CaAs2O4 (I4/mmm)

CaAs2O4 was derived from SrBi2O4 (C2/m) by replacing Bi by In, then replacing Sr by Ca, then replacing In by As.

Structure relaxed by r2SCAN in the program VASP. Also run on that structure: the hybrid HSE06 (VASP). Relaxed separately: PBEsol (VASP).

Computing times, on virtual CPUs of a shared Intel Xeon server
Method | k-points | One run
r2SCAN (VASP) | 8×8×8 | 2.5 min on 1 CPU
PBEsol (VASP) | 8×8×8 | 88 s on 1 CPU
SCAN (VASP) | 8×8×8 | 4 min on 1 CPU
TASK (VASP) | 8×8×8 | 12 min on 1 CPU
DSH (VASP) | 4×4×4 | 3.9 min on 8 CPUs
HSE06 (VASP) | 5×5×5 | 7.6 min on 16 CPUs
One run is the wall time to compute the 7-atom cell from scratch, at fixed geometry with those k-points, plus any analysis of its bands, orbitals and charges, which differs between methods. One run of DSH (VASP) leaves out the run for its permittivity. Semilocal runs correct the energies, forces and stresses of HSE06 (VASP) for a coarse k-mesh, and a single run's time leaves them out.

An atom moved by 0.9 Å as the cell relaxed, so its bonds may not be those that it was built with. A machine-learned potential finds that this structure, once disturbed, distorts and gains at least 208 meV per atom. The HSE06 k-mesh is coarse, which can put its gap about 0.05 eV off.

Property | Method and value
Band gap (eV) | r2SCAN gives 1.55, HSE06 gives 2.08, PBEsol gives 1.05
Formation energy (eV/atom) | r2SCAN gives −1.686, PBEsol gives −1.656
Volume per atom (Å³) | r2SCAN gives 12.95, PBEsol gives 12.79
Harmonic-mean electron mass (m_e) | r2SCAN gives 0.291, HSE06 gives 0.282, PBEsol gives 0.245
Harmonic-mean hole mass (m_e) | r2SCAN gives 0.54, HSE06 gives 0.60, PBEsol gives 0.46
Highest TO phonon at Γ (cm⁻¹) | PBEsol gives 841

In r2SCAN the gap is nearly direct; the valence edge is mainly O p and As s; the conduction edge is mainly As p.

At 0 K, PBEsol finds it unstable, with imaginary vibration at the zone centre (down to 330i cm⁻¹).

data_CaAs2O4
_symmetry_space_group_name_H-M 'I4/mmm'
_symmetry_Int_Tables_number 139
_cell_length_a 3.108
_cell_length_b 3.108
_cell_length_c 18.77
_cell_angle_alpha 90
_cell_angle_beta 90
_cell_angle_gamma 90
loop_
_atom_site_label
_atom_site_fract_x
_atom_site_fract_y
_atom_site_fract_z
O1 0 0 0.3496
O2 0 0 0.0632
Ca1 0 0 0.5
As1 0 0 0.1554

As has 5 O at 1.73 to 2.20 Å.